NbMo2Cu (P4/mmm)

NbMo2Cu was derived from NbRu2Cu (P4/mmm) by replacing Ru by Mo.

Method
Structure relaxed by r2SCAN in a DFT program. Relaxed separately: the hybrid HSE06.

Computing times, on virtual CPUs of a shared AMD EPYC server
Method | k-points | One run
r2SCAN | 9×9×10 | 27 s on 1 CPU
r2SCAN (second run) | 9×9×10 | 14 s on 1 CPU
HISS | 7×7×8 | 36 s on 2 CPUs
HSE06 | 7×7×8 | 33 s on 2 CPUs
One run is the wall time to compute the 4-atom cell from scratch, at fixed geometry with those k-points, plus any analysis of its bands, orbitals and charges, which differs between methods.

The plasma energy is the unscreened one, from the bands' slopes on the Fermi surface, which was sampled on a fine grid of its own, and not on the k-mesh. It is not the plasmon's energy, which is shifted by transitions between bands. Among metals that have been measured, Drude fits to optical data mostly come within 10% of such values for simple and noble metals. They are up to about 40% lower for transition metals and their compounds, and lower still for strongly correlated ones. The mean over directions is a root mean square. The product ρλ of resistivity and mean free path follows from the Fermi surface alone, which was sampled on a fine grid of its own, and not on the k-mesh. It assumes one mean free path λ for all electrons, and gives neither ρ nor λ by itself. The smaller it is, the less resistivity a thin film's or wire's surfaces add. As a guide to real films it is rough: among metals that have been measured, fits to resistivity against thickness match it for some, and are larger for most, at times tenfold. The mean over directions is a harmonic one. HSE06 tends to make a metal's bands too wide and its moments too large, so a GGA is often nearer to measurement.

Structure
The crystal is tetragonal (P4/mmm). Its primitive cell in JSON:
{"lattice_angstrom": [[3.7995, 0.0, 0.0], [0.0, 3.7995, 0.0], [0.0, 0.0, 4.2106]], "species": ["Cu", "Nb", "Mo", "Mo"], "fractional": [[0.5, 0.5, 0.0], [0.0, 0.0, 0.0], [0.0, 0.5, 0.5], [0.5, 0.0, 0.5]]}

Stability
At 0 K, PBEsol in a DFT program finds an imaginary vibration in a supercell of 192 atoms, which may only come from too few k-points, though HSE06 finds no imaginary vibration at the zone centre. In r2SCAN it is unstable against its elements.

Properties
Method | Formation energy (eV/atom) | Volume per atom (Å³) | Drude plasma energy (mean over directions), in eV | Resistivity times mean free path, ρλ (mean over directions), in 10⁻¹⁶ Ω m²
r2SCAN | 0.149 | 15.20 | 6.50 | 7.49
HSE06 | 0.208 | 15.09 | n/a | n/a

It has no band gap in r2SCAN, and the states at the Fermi level are mainly Mo d and Nb d. It has none in HISS or HSE06 either.